Crystal record: TiCo2Al5 (P2/m)

TiCo2Al5 was modelled from TiNi2Al5 (P2/m; itself made from Al by substitution) by replacing Ni by Co.

Method
The geometry is from r2SCAN (our DFT code, 500 eV cutoff) under symmetry constraints. Values from the hybrid HSE06 (our DFT code), PBEsol (our DFT code) and the machine-learned potential MACE-MPA-0 follow a separate relaxation.

Computing times, on virtual CPUs of a shared AMD EPYC server
Method | k-points | One run
r2SCAN (our DFT code) | 8×7×8 | 63 s on 1 CPU
r2SCAN (VASP) | 8×7×8 | not given
PBEsol (our DFT code) | 8×7×8 | 39 s on 1 CPU
rMS-RPBEl (VASP) | 8×7×8 | not given
r2SCAN+rVV10 (our DFT code) | 8×7×8 | 41 s on 1 CPU
HSE12s (our DFT code) | 7×6×7 | 64 s on 4 CPUs
HSE06 (our DFT code) | 7×6×7 | 52 s on 4 CPUs
MACE-MPA-0 | n/a | under 1 s on 1 CPU
One run is the wall time to compute the 8-atom cell from scratch, at fixed geometry with those k-points, plus any analysis of its bands, orbitals and charges, which differs between methods.

The properties listed below are for a state with no moment on Co. HSE06 tends to make a metal's bands too wide and its moments too large, so a GGA is often nearer to measurement. The density of states is a broadened average over interpolated bands, and can be 20% or more from the value at the Fermi level itself.

Structure
The crystal is monoclinic, P2/m (No. 10), with a = 4.511 Å, b = 5.574 Å, c = 4.571 Å, β = 107.6°. Its sites are Al 1b (0, 1/2, 0), 2k (0, 0.250, 1/2), 1g (1/2, 0, 1/2), 1h (1/2, 1/2, 1/2); Ti 1a (0, 0, 0); Co 2j (1/2, 0.247, 0).

Stability
At 0 K, PBEsol finds it unstable, with imaginary vibration at the zone centre (down to 66i cm⁻¹).

Properties
Property | r2SCAN | HSE06 | PBEsol | MACE-MPA-0
Formation energy (eV/atom) | −0.167 | −0.071 | −0.209 | −0.244
Volume per atom (Å³) | 13.69 | 13.68 | 13.64 | 13.87
Bulk modulus (GPa) | n/a | 137 | 134 | 131
Density of states at E_F (states/eV per atom) | 0.53 | 0.38 | 0.62 | n/a
Shear modulus (GPa) | n/a | 74 | 60 | 48
Debye temperature from elasticity (K) | n/a | 559 | 506 | 453
Highest phonon at Γ (cm⁻¹) | n/a | 459 | 447 | 367

It has no band gap in r2SCAN. It has none in HSE12s or HSE06 either.